Relaxed structures: GaAlNP

Biaxial strain was applied to GaAlNP in the (010) plane. Positive strain is tensile. Indices refer to the conventional cell of the ordered crystal (Cm). The atoms and the rest of the lattice relaxed, so that the only stress is the imposed one.

GaAlNP (Cm), -1% biaxial strain in the (010) plane, relaxed in PBEsol (VASP):
{"group": "Cm", "cell": {"a": 12.674, "b": 3.51, "c": 5.979, "beta": 117.37}, "sites": [["Al", "2a", 0.279, 0, 0.9916], ["Al", "2a", 0.4985, 0.5, 0.3058], ["Ga", "2a", 0.2286, 0.5, 0.3567], ["Ga", "2a", 0.4983, 0, 0.8543], ["N", "2a", 0.0463, 0.5, 0.2184], ["N", "2a", 0.3255, 0.5, 0.1528], ["P", "2a", 0.0758, 0, 0.7494], ["P", "2a", 0.298, 0, 0.6211]]}

GaAlNP (Cm), -2% biaxial strain in the (010) plane, relaxed in PBEsol (VASP):
{"group": "Cm", "cell": {"a": 12.546, "b": 3.535, "c": 5.918, "beta": 117.37}, "sites": [["Al", "2a", 0.0006, 0, 0.6927], ["Al", "2a", 0.2188, 0.5, 0.0053], ["Ga", "2a", 0.0022, 0.5, 0.147], ["Ga", "2a", 0.272, 0, 0.6457], ["N", "2a", 0.1743, 0, 0.8483], ["N", "2a", 0.455, 0, 0.7807], ["P", "2a", 0.2035, 0.5, 0.3831], ["P", "2a", 0.4236, 0.5, 0.2471]]}

GaAlNP (Cm), -3% biaxial strain in the (010) plane, relaxed in PBEsol (VASP):
{"group": "Cm", "cell": {"a": 12.418, "b": 3.564, "c": 5.858, "beta": 117.37}, "sites": [["Al", "2a", 0.0003, 0, 0.3091], ["Al", "2a", 0.2841, 0, 0.9984], ["Ga", "2a", 0.2273, 0.5, 0.3515], ["Ga", "2a", 0.4972, 0, 0.8513], ["N", "2a", 0.0433, 0.5, 0.22], ["N", "2a", 0.3259, 0.5, 0.1504], ["P", "2a", 0.0772, 0, 0.7573], ["P", "2a", 0.2948, 0, 0.6121]]}

GaAlNP (Cm), -3% biaxial strain in the (010) plane, other dimensions held, relaxed in PBEsol (VASP):
{"group": "Cm", "cell": {"a": 12.418, "b": 3.487, "c": 5.858, "beta": 117.37}, "sites": [["Al", "2a", 0.0005, 0, 0.3093], ["Al", "2a", 0.2832, 0, 0.9977], ["Ga", "2a", 0.2267, 0.5, 0.3501], ["Ga", "2a", 0.4963, 0, 0.8503], ["N", "2a", 0.0441, 0.5, 0.2185], ["N", "2a", 0.3266, 0.5, 0.1539], ["P", "2a", 0.0777, 0, 0.7546], ["P", "2a", 0.2949, 0, 0.6155]]}
